Relaxed structures: Co4Cu

The amount of Ag in Co4Cu was varied, by putting it in place of one Cu atom in cells of 40 and 20 atoms. In each cell the atoms and the lattice relaxed.

Co4Cu (P-6m2), spin-polarized, relaxed in PBEsol:
{"group": "P-6m2", "cell": {"a": 2.461, "c": 20.121}, "sites": [["Co", "1c", "1/3", "2/3", 0], ["Co", "1f", "2/3", "1/3", 0.5], ["Co", "2h", "1/3", "2/3", 0.1952], ["Co", "2h", "1/3", "2/3", 0.4028], ["Co", "2i", "2/3", "1/3", 0.0987], ["Cu", "2i", "2/3", "1/3", 0.2991]]}

Ag substituting for Cu in Co4Cu (P-6m2), 12.5% Ag, spin-polarized, relaxed in PBEsol:
{"group": "P3m1", "cell": {"a": 4.943, "c": 20.225}, "sites": [["Ag", "1a", 0, 0, 0.2991], ["Co", "1a", 0, 0, 0.0965], ["Co", "1a", 0, 0, 0.5022], ["Co", "1a", 0, 0, 0.9005], ["Co", "1b", "1/3", "2/3", 0.1939], ["Co", "1b", "1/3", "2/3", 0.404], ["Co", "1b", "1/3", "2/3", 0.5989], ["Co", "1b", "1/3", "2/3", 0.8047], ["Co", "1b", "1/3", "2/3", 0.9983], ["Co", "3d", 0.0012, 0.5006, 0.0965], ["Co", "3d", 0.0013, 0.5007, 0.5023], ["Co", "3d", 0.3332, 0.1666, 0.8047], ["Co", "3d", 0.3335, 0.1667, 0.9985], ["Co", "3d", 0.3335, 0.1667, 0.5987], ["Co", "3d", 0.3372, 0.1686, 0.1916], ["Co", "3d", 0.3374, 0.1687, 0.4065], ["Co", "3d", 0.5, 0.0001, 0.9005], ["Cu", "1a", 0, 0, 0.7016], ["Cu", "3d", 0.5, 0, 0.7017], ["Cu", "3d", 0.5004, 0.0008, 0.2991]]}

Ag substituting for Cu in Co4Cu (P-6m2), 12.5% Ag, spin-polarized, relaxed in r2SCAN:
{"group": "P3m1", "cell": {"a": 4.965, "c": 20.596}, "sites": [["Ag", "1a", 0, 0, 0.2991], ["Co", "1a", 0, 0, 0.097], ["Co", "1a", 0, 0, 0.5024], ["Co", "1a", 0, 0, 0.8999], ["Co", "1b", "1/3", "2/3", 0.1947], ["Co", "1b", "1/3", "2/3", 0.4031], ["Co", "1b", "1/3", "2/3", 0.5997], ["Co", "1b", "1/3", "2/3", 0.8043], ["Co", "1b", "1/3", "2/3", 0.9982], ["Co", "3d", 0.0005, 0.5002, 0.9], ["Co", "3d", 0.0019, 0.5009, 0.097], ["Co", "3d", 0.0044, 0.5022, 0.5023], ["Co", "3d", 0.3334, 0.1667, 0.8045], ["Co", "3d", 0.3336, 0.1668, 0.9985], ["Co", "3d", 0.3339, 0.1669, 0.5989], ["Co", "3d", 0.3374, 0.1687, 0.1916], ["Co", "3d", 0.3382, 0.1691, 0.4064], ["Cu", "1a", 0, 0, 0.7017], ["Cu", "3d", 0.5001, 0.0002, 0.7018], ["Cu", "3d", 0.5004, 0.0009, 0.2989]]}

Ag substituting for Cu in Co4Cu (P-6m2), 25% Ag, spin-polarized, relaxed in PBEsol:
20
Lattice="2.4887 0 0 -1.2444 2.1553 0 0 0 40.5301" pbc="T T T"
Co 1.244 0.718 1.785
Co 0 1.437 3.705
Ag 1.244 0.718 6.061
Co 0 1.437 8.416
Co 1.244 0.718 10.35
Co 0 1.437 12.295
Cu 1.244 0.718 14.368
Co 0 1.437 16.444
Co 1.244 0.718 18.372
Co 0 1.437 20.347
Co 1.244 0.718 22.322
Co 0 1.437 24.252
Cu 1.244 0.718 26.327
Co 0 1.437 28.4
Co 1.244 0.718 30.343
Co 0 1.437 32.286
Cu 1.244 0.718 34.359
Co 0 1.437 36.434
Co 1.244 0.718 38.363
Co 0 1.437 40.337

Ag substituting for Cu in Co4Cu (P-6m2), 25% Ag, spin-polarized, relaxed in r2SCAN:
20
Lattice="2.4994 0 0 -1.2497 2.1645 0 0 0 41.2693" pbc="T T T"
Co 1.25 0.722 1.821
Co 0 1.443 3.763
Ag 1.25 0.722 6.171
Co 0 1.443 8.578
Co 1.25 0.722 10.546
Co 0 1.443 12.534
Cu 1.25 0.722 14.64
Co 0 1.443 16.748
Co 1.25 0.722 18.702
Co 0 1.443 20.722
Co 1.25 0.722 22.742
Co 0 1.443 24.696
Cu 1.25 0.722 26.804
Co 0 1.443 28.911
Co 1.25 0.722 30.893
Co 0 1.443 32.875
Cu 1.25 0.722 34.982
Co 0 1.443 37.09
Co 1.25 0.722 39.048
Co 0 1.443 41.061

Ag substituting for Cu in Co4Cu (P-6m2), 25% Ag, spin-polarized, relaxed in HSE06 (doubtful):
20
Lattice="2.6007 0 0 -1.3003 2.2522 0 0 0 42.2894" pbc="T T T"
Co 1.3 0.751 1.95
Co 0 1.501 3.888
Ag 1.3 0.751 6.311
Co 0 1.501 8.704
Co 1.3 0.751 10.791
Co 0 1.501 12.805
Cu 1.3 0.751 14.94
Co 0 1.501 17.105
Co 1.3 0.751 19.19
Co 0 1.501 21.224
Co 1.3 0.751 23.332
Co 0 1.501 25.278
Cu 1.3 0.751 27.432
Co 0 1.501 29.601
Co 1.3 0.751 31.696
Co 0 1.501 33.71
Cu 1.3 0.751 35.846
Co 0 1.501 38.01
Co 1.3 0.751 40.095
Co 0 1.501 42.129
